Monoclinic NaCo3O2F6 from first principles

The starting structure is that of LiV3O2F6 (P21/c), with V replaced by Co, and Li replaced by Na.

VASP relaxed the atoms and the lattice in PBE+U, with PBE PAW potentials (O, F, Na_pv, Co), a 520 eV cutoff, Gaussian smearing of 0.05 eV, U = 3.32 eV on Co d and 4×5×2 k-points along the computed cell's own vectors. r2SCAN was run once at that geometry, with no U, from the same starting spins. The spins are collinear and spin–orbit coupling is left out, so no moment has an orbital part. An atom's moment is the part within a sphere round it, so the atoms' moments needn't add up to the cell's. In a test, such moments on V to Ni lay typically 0.2 to 0.4 μB from measured ordered moments. In a test, a search of spin orders like the one below ended with antiparallel spins for three in four known antiferromagnets, and with parallel ones for seven in eight ferromagnets.

Computing times, on virtual CPUs of a shared Intel Xeon server
Method | k-points | Work | Runs | Total CPU time
PBE+U (VASP) | 4×5×2 | 1 cell of 24 atoms, relaxed | 36 | 69 h
r2SCAN (VASP) | 4×5×2 | 1 cell of 24 atoms, fixed geometry | 1 | 2 h
A total includes any relaxation, mostly from another method's geometry, and further runs for band edges, spin states, other properties or references, whose cells and meshes can differ.

The PBE+U formation energy is against the pure elements, each relaxed by the same method but with no U on Co. It includes the fitted corrections of Wang et al. (2021) that the Materials Project uses: −0.687 eV for each O, −0.462 eV for each F and −1.638 eV for each Co. In a test on known compounds, such values lay typically 0.05 eV per atom from measured enthalpies, and over 0.18 in one case of ten. It doesn't show whether the crystal is stable against other compounds.

Property | Method and value
Net spin moment of the 24-atom cell | PBE+U gives 0.00 μB, r2SCAN gives 0.00 μB
Formation energy | PBE+U gives −2.092 eV/atom
Volume | PBE+U gives 11.47 Å³ per atom

In PBE+U the state given has antiparallel spins that cancel, and a gap at the computed k-points. Its spins started with sizes of 4 μB on Co. The crystal was first relaxed from a start with parallel spins, and two other patterns of signs were then tried at that geometry. The lower lay 186 meV per atom of Co below the first state, so it was relaxed in its turn and is the one given. The first had parallel spins, with a net moment of 24.00 μB for this cell. An order that wasn't tried may lie lower. The same was done from low starting moments on Co, which ended 105 meV per atom higher, with up to 1.8 μB on Co. The relaxation kept the symmetry of the atoms and their starting spins. Any distortions of under 0.02 Å were then averaged out.

The crystal is monoclinic (P21/c). Its 24-atom cell in extended XYZ format, in Å:
24
Lattice="5.6066 0 -0.0723 0 4.7288 0 -1.3891 0 10.3996" pbc="T T T"
O 2.739 1.401 1.78
O 2.173 3.765 3.347
O 2.044 0.964 6.98
O 1.479 3.328 8.547
F 3.751 3.79 0.756
F 1.171 3.093 0.731
F -0.097 1.084 2.055
F 5.009 3.449 3.072
F 3.741 0.729 4.396
F 1.161 1.426 4.372
F 3.056 3.303 5.956
F 0.476 4 5.931
F -0.791 1.28 7.255
F 4.314 3.644 8.272
F 3.047 1.636 9.596
F 0.467 0.938 9.571
Na 0 0 0
Na -0.695 2.364 5.2
Co 2.803 2.364 -0.036
Co 3.687 0.077 2.525
Co 1.225 2.441 2.602
Co 2.109 0 5.164
Co 2.993 2.288 7.725
Co 0.53 4.652 7.802

Spin moments in μB, in the same order of atoms:
PBE+U: −0.08 0.08 0.08 −0.08 0.07 0.14 0.04 −0.04 −0.14 −0.07 −0.07 −0.14 −0.04 0.04 0.14 0.07 0.00 0.00 3.14 −3.04 3.04 −3.14 3.04 −3.04
r2SCAN: −0.14 0.14 0.14 −0.14 0.08 0.15 0.04 −0.04 −0.15 −0.08 −0.08 −0.15 −0.04 0.04 0.15 0.08 0.00 0.00 3.08 −2.95 2.95 −3.08 2.95 −2.95